Relaxed structures: La2SnI2

In La2SnI2, one La atom in 14 was replaced by Sr, Y or Bi. All runs used one cell of 35 atoms, in which the atoms and the lattice relaxed.

La2SnI2 (R-3m), relaxed in r2SCAN+D3(BJ) (our DFT code):
{"group": "R-3m", "cell": {"a": 4.626, "c": 32.67}, "sites": [["I", "6c", 0, 0, 0.218], ["La", "6c", 0, 0, 0.3884], ["Sn", "3a", 0, 0, 0]]}

La2SnI2 (R-3m), relaxed in r2SCAN+rVV10 (our DFT code):
{"group": "R-3m", "cell": {"a": 4.62, "c": 32.548}, "sites": [["I", "6c", 0, 0, 0.2175], ["La", "6c", 0, 0, 0.3887], ["Sn", "3a", 0, 0, 0]]}

La2SnI2 (R-3m), relaxed in HSE06+D3(BJ) (VASP):
{"group": "R-3m", "cell": {"a": 4.541, "c": 31.651}, "sites": [["I", "6c", 0, 0, 0.2151], ["La", "6c", 0, 0, 0.39], ["Sn", "3a", 0, 0, 0]]}

Sr substituting for La in La2SnI2 (R-3m), 1 in 14, relaxed in r2SCAN+D3(BJ) (our DFT code):
{"group": "R3", "cell": {"a": 12.205, "c": 32.882}, "sites": [["I", "3a", 0, 0, 0.4962], ["I", "3a", 0, 0, 0.9328], ["I", "9b", 0.0471, 0.8096, 0.5992], ["I", "9b", 0.0487, 0.811, 0.1631], ["I", "9b", 0.1361, 0.4204, 0.9312], ["I", "9b", 0.1429, 0.4281, 0.4965], ["La", "3a", 0, 0, 0.1032], ["La", "9b", 0.048, 0.8095, 0.7704], ["La", "9b", 0.0481, 0.8091, 0.9921], ["La", "9b", 0.1431, 0.4278, 0.3257], ["La", "9b", 0.1436, 0.4297, 0.1028], ["Sn", "3a", 0, 0, 0.7147], ["Sn", "9b", 0.0481, 0.8059, 0.3817], ["Sn", "9b", 0.1422, 0.4288, 0.7145], ["Sr", "3a", 0, 0, 0.321]]}

Sr substituting for La in La2SnI2 (R-3m), 1 in 14, relaxed in rVV10 (our DFT code):
{"group": "R3", "cell": {"a": 12.272, "c": 32.598}, "sites": [["I", "3a", 0, 0, 0.0694], ["I", "3a", 0, 0, 0.5015], ["I", "9b", 0.048, 0.2381, 0.168], ["I", "9b", 0.049, 0.2456, 0.7376], ["I", "9b", 0.1429, 0.7139, 0.0696], ["I", "9b", 0.1443, 0.7152, 0.5013], ["La", "3a", 0, 0, 0.8956], ["La", "9b", 0.0472, 0.2371, 0.5625], ["La", "9b", 0.0487, 0.2388, 0.3421], ["La", "9b", 0.1424, 0.7147, 0.6757], ["La", "9b", 0.1426, 0.7145, 0.8952], ["Sn", "3a", 0, 0, 0.2854], ["Sn", "9b", 0.0465, 0.2378, 0.9522], ["Sn", "9b", 0.1397, 0.7147, 0.285], ["Sr", "3a", 0, 0, 0.6802]]}

Sr substituting for La in La2SnI2 (R-3m), 1 in 14, relaxed in r2SCAN+rVV10 (our DFT code):
{"group": "R3", "cell": {"a": 12.189, "c": 32.787}, "sites": [["I", "3a", 0, 0, 0.0677], ["I", "3a", 0, 0, 0.5033], ["I", "9b", 0.0482, 0.2385, 0.1697], ["I", "9b", 0.0491, 0.2464, 0.7359], ["I", "9b", 0.1429, 0.7138, 0.0678], ["I", "9b", 0.1443, 0.7154, 0.5031], ["La", "3a", 0, 0, 0.8966], ["La", "9b", 0.0472, 0.2369, 0.5636], ["La", "9b", 0.0487, 0.2388, 0.3412], ["La", "9b", 0.1425, 0.7148, 0.6747], ["La", "9b", 0.1428, 0.7146, 0.896], ["Sn", "3a", 0, 0, 0.2853], ["Sn", "9b", 0.0467, 0.2378, 0.9522], ["Sn", "9b", 0.1393, 0.7148, 0.2849], ["Sr", "3a", 0, 0, 0.6792]]}

Sr substituting for La in La2SnI2 (R-3m), 1 in 14, relaxed in HSE06+D3(BJ) (VASP):
{"group": "R3", "cell": {"a": 11.962, "c": 31.941}, "sites": [["I", "3a", 0, 0, 0.4993], ["I", "3a", 0, 0, 0.93], ["I", "9b", 0.0472, 0.8095, 0.5964], ["I", "9b", 0.0484, 0.8109, 0.1661], ["I", "9b", 0.1359, 0.4199, 0.9283], ["I", "9b", 0.1435, 0.429, 0.4992], ["La", "3a", 0, 0, 0.1048], ["La", "9b", 0.0475, 0.8089, 0.7718], ["La", "9b", 0.0481, 0.8091, 0.9907], ["La", "9b", 0.1432, 0.4278, 0.3242], ["La", "9b", 0.1433, 0.4295, 0.1046], ["Sn", "3a", 0, 0, 0.7147], ["Sn", "9b", 0.0479, 0.8072, 0.3816], ["Sn", "9b", 0.1419, 0.4288, 0.7145], ["Sr", "3a", 0, 0, 0.319]]}

Y substituting for La in La2SnI2 (R-3m), 1 in 14, relaxed in r2SCAN+D3(BJ) (our DFT code):
{"group": "R3", "cell": {"a": 12.193, "c": 32.6}, "sites": [["I", "3a", 0, 0, 0.0682], ["I", "3a", 0, 0, 0.5035], ["I", "9b", 0.0442, 0.2211, 0.732], ["I", "9b", 0.0449, 0.2365, 0.1701], ["I", "9b", 0.1426, 0.7135, 0.5036], ["I", "9b", 0.1435, 0.7154, 0.0686], ["La", "3a", 0, 0, 0.8976], ["La", "9b", 0.0477, 0.2387, 0.5638], ["La", "9b", 0.0491, 0.2402, 0.3416], ["La", "9b", 0.1413, 0.7122, 0.898], ["La", "9b", 0.1424, 0.716, 0.6748], ["Sn", "3a", 0, 0, 0.2867], ["Sn", "9b", 0.0484, 0.2385, 0.953], ["Sn", "9b", 0.1449, 0.7137, 0.2859], ["Y", "3a", 0, 0, 0.6698]]}

Y substituting for La in La2SnI2 (R-3m), 1 in 14, relaxed in rVV10 (our DFT code):
{"group": "R3", "cell": {"a": 12.264, "c": 32.312}, "sites": [["I", "3a", 0, 0, 0.2129], ["I", "3a", 0, 0, 0.6441], ["I", "9b", 0.0467, 0.8092, 0.8795], ["I", "9b", 0.0487, 0.8101, 0.3103], ["I", "9b", 0.1413, 0.4302, 0.2131], ["I", "9b", 0.1561, 0.4451, 0.6467], ["La", "3a", 0, 0, 0.8179], ["La", "9b", 0.0451, 0.8077, 0.4841], ["La", "9b", 0.0494, 0.8092, 0.705], ["La", "9b", 0.1421, 0.4264, 0.0382], ["La", "9b", 0.1422, 0.4278, 0.8183], ["Sn", "3a", 0, 0, 0.4276], ["Sn", "9b", 0.0471, 0.8118, 0.095], ["Sn", "9b", 0.1432, 0.428, 0.428], ["Y", "3a", 0, 0, 0.0433]]}

Y substituting for La in La2SnI2 (R-3m), 1 in 14, relaxed in r2SCAN+rVV10 (our DFT code):
{"group": "R3", "cell": {"a": 12.178, "c": 32.503}, "sites": [["I", "3a", 0, 0, 0.0686], ["I", "3a", 0, 0, 0.5031], ["I", "9b", 0.0443, 0.2212, 0.7324], ["I", "9b", 0.0449, 0.2365, 0.1697], ["I", "9b", 0.1426, 0.7135, 0.5032], ["I", "9b", 0.1435, 0.7154, 0.069], ["La", "3a", 0, 0, 0.8974], ["La", "9b", 0.0477, 0.2387, 0.5636], ["La", "9b", 0.049, 0.2402, 0.3418], ["La", "9b", 0.1413, 0.7121, 0.8978], ["La", "9b", 0.1424, 0.716, 0.675], ["Sn", "3a", 0, 0, 0.2867], ["Sn", "9b", 0.0484, 0.2385, 0.953], ["Sn", "9b", 0.1449, 0.7138, 0.2859], ["Y", "3a", 0, 0, 0.6701]]}

Y substituting for La in La2SnI2 (R-3m), 1 in 14, relaxed in HSE06+D3(BJ) (VASP):
{"group": "R3", "cell": {"a": 11.97, "c": 31.592}, "sites": [["I", "3a", 0, 0, 0.0708], ["I", "3a", 0, 0, 0.5008], ["I", "9b", 0.0439, 0.2365, 0.1671], ["I", "9b", 0.0442, 0.221, 0.7349], ["I", "9b", 0.1425, 0.7135, 0.5008], ["I", "9b", 0.1434, 0.7154, 0.0714], ["La", "3a", 0, 0, 0.896], ["La", "9b", 0.0478, 0.2388, 0.5624], ["La", "9b", 0.0489, 0.2401, 0.3432], ["La", "9b", 0.141, 0.7116, 0.8964], ["La", "9b", 0.1425, 0.7161, 0.6763], ["Sn", "3a", 0, 0, 0.2867], ["Sn", "9b", 0.0487, 0.2387, 0.953], ["Sn", "9b", 0.1449, 0.7138, 0.286], ["Y", "3a", 0, 0, 0.6715]]}

Bi substituting for La in La2SnI2 (R-3m), 1 in 14, relaxed in r2SCAN+D3(BJ) (our DFT code):
{"group": "R3", "cell": {"a": 12.218, "c": 32.807}, "sites": [["Bi", "3a", 0, 0, 0.3465], ["I", "3a", 0, 0, 0.4952], ["I", "3a", 0, 0, 0.9317], ["I", "9b", 0.0436, 0.8057, 0.5983], ["I", "9b", 0.047, 0.8104, 0.1626], ["I", "9b", 0.1314, 0.415, 0.9311], ["I", "9b", 0.143, 0.4311, 0.4959], ["La", "3a", 0, 0, 0.1022], ["La", "9b", 0.0478, 0.8101, 0.7691], ["La", "9b", 0.052, 0.8125, 0.9906], ["La", "9b", 0.1391, 0.4286, 0.3239], ["La", "9b", 0.142, 0.4268, 0.1025], ["Sn", "3a", 0, 0, 0.7132], ["Sn", "9b", 0.0492, 0.806, 0.3827], ["Sn", "9b", 0.1437, 0.4285, 0.7136]]}

Bi substituting for La in La2SnI2 (R-3m), 1 in 14, relaxed in rVV10 (our DFT code):
{"group": "R3", "cell": {"a": 12.293, "c": 32.498}, "sites": [["Bi", "3a", 0, 0, 0.0597], ["I", "3a", 0, 0, 0.2116], ["I", "3a", 0, 0, 0.6437], ["I", "9b", 0.0437, 0.806, 0.3102], ["I", "9b", 0.0473, 0.811, 0.8791], ["I", "9b", 0.134, 0.4182, 0.6435], ["I", "9b", 0.1431, 0.43, 0.2125], ["La", "3a", 0, 0, 0.8176], ["La", "9b", 0.0489, 0.8113, 0.4849], ["La", "9b", 0.0518, 0.8122, 0.7036], ["La", "9b", 0.1393, 0.4287, 0.0369], ["La", "9b", 0.1424, 0.427, 0.8177], ["Sn", "3a", 0, 0, 0.4274], ["Sn", "9b", 0.0499, 0.804, 0.0972], ["Sn", "9b", 0.1434, 0.4287, 0.4277]]}

Bi substituting for La in La2SnI2 (R-3m), 1 in 14, relaxed in r2SCAN+rVV10 (our DFT code):
{"group": "R3", "cell": {"a": 12.201, "c": 32.701}, "sites": [["Bi", "3a", 0, 0, 0.3464], ["I", "3a", 0, 0, 0.4957], ["I", "3a", 0, 0, 0.9312], ["I", "9b", 0.0438, 0.8059, 0.5978], ["I", "9b", 0.047, 0.8105, 0.1631], ["I", "9b", 0.1323, 0.416, 0.9308], ["I", "9b", 0.143, 0.4311, 0.4964], ["La", "3a", 0, 0, 0.1024], ["La", "9b", 0.0478, 0.8102, 0.7693], ["La", "9b", 0.0519, 0.8124, 0.9904], ["La", "9b", 0.1392, 0.4286, 0.3236], ["La", "9b", 0.1421, 0.4268, 0.1027], ["Sn", "3a", 0, 0, 0.7132], ["Sn", "9b", 0.0493, 0.8059, 0.3827], ["Sn", "9b", 0.1436, 0.4284, 0.7136]]}

Bi substituting for La in La2SnI2 (R-3m), 1 in 14, relaxed in HSE06+D3(BJ) (VASP):
{"group": "R3", "cell": {"a": 11.989, "c": 31.77}, "sites": [["Bi", "3a", 0, 0, 0.3453], ["I", "3a", 0, 0, 0.4979], ["I", "3a", 0, 0, 0.9287], ["I", "9b", 0.0446, 0.8066, 0.5951], ["I", "9b", 0.047, 0.8107, 0.1654], ["I", "9b", 0.1385, 0.4238, 0.9292], ["I", "9b", 0.1422, 0.4306, 0.499], ["La", "3a", 0, 0, 0.1036], ["La", "9b", 0.0477, 0.8104, 0.7707], ["La", "9b", 0.052, 0.812, 0.989], ["La", "9b", 0.1395, 0.4285, 0.3222], ["La", "9b", 0.1423, 0.427, 0.1039], ["Sn", "3a", 0, 0, 0.7131], ["Sn", "9b", 0.0497, 0.8051, 0.3826], ["Sn", "9b", 0.1436, 0.4281, 0.7134]]}
